Relaxed structures: AgInTe2

Films of AgInTe2 with (110) faces were cut to different thicknesses. Each has the bulk's composition, and bare surfaces. The in-plane lattice was held at the bulk's, and all atoms relaxed.

The (110) surface of AgInTe2 (I-42d), 4.5 Å film, relaxed in r2SCAN (VASP):
8
Lattice="7.9012 0.0287 0 -2.5565 7.4762 0 0 0 15.3548" pbc="T T F"
Te 2.867 6.232 6.027
Te 0.213 2.785 6.582
In 7.424 0.181 7.186
Ag 2.801 3.95 7.486
Ag 4.079 0.212 7.869
In 6.145 3.919 8.169
Te -1.066 6.523 8.772
Te 4.145 2.494 9.328

The (110) surface of AgInTe2 (I-42d), 4.5 Å film, relaxed in PBEsol (VASP):
8
Lattice="7.8389 0.0001 0 -2.5632 7.4079 0 0 0 15.3548" pbc="T T F"
Te 2.816 6.123 6.059
Te 0.231 2.801 6.589
In 7.353 0.184 7.205
Ag 2.752 3.856 7.486
Ag 4.034 0.152 7.869
In 6.071 3.888 8.15
Te -1.05 6.505 8.766
Te 4.097 2.419 9.296

The (110) surface of AgInTe2 (I-42d), 4.5 Å film, relaxed in PBE (CP2K):
8
Lattice="8.0237 0.027 0 -2.5982 7.5914 0 0 0 15.3548" pbc="T T F"
Te 2.911 6.358 6.019
Te 0.227 2.813 6.541
In 7.577 0.163 7.18
Ag 2.791 4.012 7.468
Ag 4.09 0.216 7.887
In 6.278 3.959 8.175
Te -1.072 6.609 8.813
Te 4.21 2.562 9.336

The (110) surface of AgInTe2 (I-42d), 6.8 Å film, relaxed in r2SCAN (VASP):
12
Lattice="7.9012 0.0287 0 -2.5565 7.4762 0 0 0 17.6285" pbc="T T F"
Te 2.746 6.572 6.152
Te 0.024 2.854 6.482
In 7.567 0.199 7.165
Ag 2.445 4.09 7.25
Te 4.079 2.514 8.838
In 6.609 3.777 8.814
Te -0.926 6.552 8.79
Ag 2.214 6.907 8.814
Ag 7.508 0.133 10.378
In 2.402 4.013 10.464
Te -0.017 2.797 11.147
Te 2.704 6.513 11.476

The (110) surface of AgInTe2 (I-42d), 6.8 Å film, relaxed in PBEsol (VASP):
12
Lattice="7.8389 0.0001 0 -2.5632 7.4079 0 0 0 17.6285" pbc="T T F"
Te 2.699 6.489 6.197
Te 0.036 2.839 6.496
In 7.51 0.179 7.251
Ag 2.399 4.041 7.289
Te 4.038 2.428 8.778
In 6.548 3.71 8.814
Ag 2.127 6.859 8.814
Te -0.899 6.502 8.851
Ag 7.442 0.115 10.34
In 2.361 3.956 10.377
Te -0.033 2.742 11.133
Te 2.664 6.44 11.432

The (110) surface of AgInTe2 (I-42d), 6.8 Å film, relaxed in PBE (CP2K):
12
Lattice="8.0237 0.027 0 -2.5982 7.5914 0 0 0 17.6285" pbc="T T F"
Te 2.794 6.699 6.127
Te 0.02 2.894 6.448
In 7.709 0.192 7.155
Ag 2.482 4.147 7.176
Te 4.146 2.551 8.802
In 6.715 3.829 8.814
Te -0.941 6.649 8.826
Ag 2.208 7.039 8.814
Ag 7.629 0.135 10.452
In 2.454 4.052 10.474
Te -0.016 2.844 11.18
Te 2.721 6.597 11.502

The (110) surface of AgInTe2 (I-42d), 9.1 Å film, relaxed in r2SCAN (VASP):
16
Lattice="7.9012 0.0287 0 -2.5565 7.4762 0 0 0 19.9021" pbc="T T F"
Te 2.734 6.545 6.042
Te 0.018 2.788 6.459
Ag 2.396 4.097 7.143
In 7.489 0.145 7.18
Ag 1.753 7.276 8.515
Te 4.04 2.679 8.815
In -1.234 3.692 8.797
Te -1.045 6.522 8.9
Te 2.905 6.536 11.002
Te 0.09 2.664 11.087
In 2.717 3.706 11.105
Ag -2.198 7.261 11.388
In 3.538 0.131 12.723
Ag 6.347 4.112 12.759
Te 3.969 2.803 13.443
Te -1.217 6.531 13.86

The (110) surface of AgInTe2 (I-42d), 9.1 Å film, relaxed in PBEsol (VASP):
16
Lattice="7.8389 0.0001 0 -2.5632 7.4079 0 0 0 19.9021" pbc="T T F"
Te 2.665 6.45 6.105
Te 0.011 2.767 6.494
Ag 2.345 4.026 7.179
In 7.42 0.113 7.257
Ag 1.725 7.22 8.546
Te 3.988 2.619 8.794
In -1.235 3.662 8.828
Te -1.017 6.48 8.942
Te 2.903 6.48 10.96
Te 0.068 2.619 11.108
In 2.685 3.662 11.074
Ag -2.195 7.22 11.356
In 3.501 0.113 12.645
Ag 6.264 4.026 12.723
Te 3.93 2.767 13.408
Te -1.254 6.45 13.797

The (110) surface of AgInTe2 (I-42d), 9.1 Å film, relaxed in PBE (CP2K):
16
Lattice="8.0237 0.027 0 -2.5982 7.5914 0 0 0 19.9021" pbc="T T F"
Te 2.783 6.658 5.997
Te 0.008 2.828 6.408
Ag 2.442 4.137 7.044
In 7.637 0.134 7.131
Ag 1.742 7.419 8.485
Te 4.098 2.721 8.788
In -1.254 3.743 8.787
Te -1.065 6.617 8.908
Te 2.947 6.631 10.994
Te 0.086 2.708 11.114
In 2.758 3.756 11.115
Ag -2.27 7.405 11.417
In 3.626 0.12 12.771
Ag 6.454 4.15 12.858
Te 4.02 2.842 13.494
Te -1.229 6.644 13.905
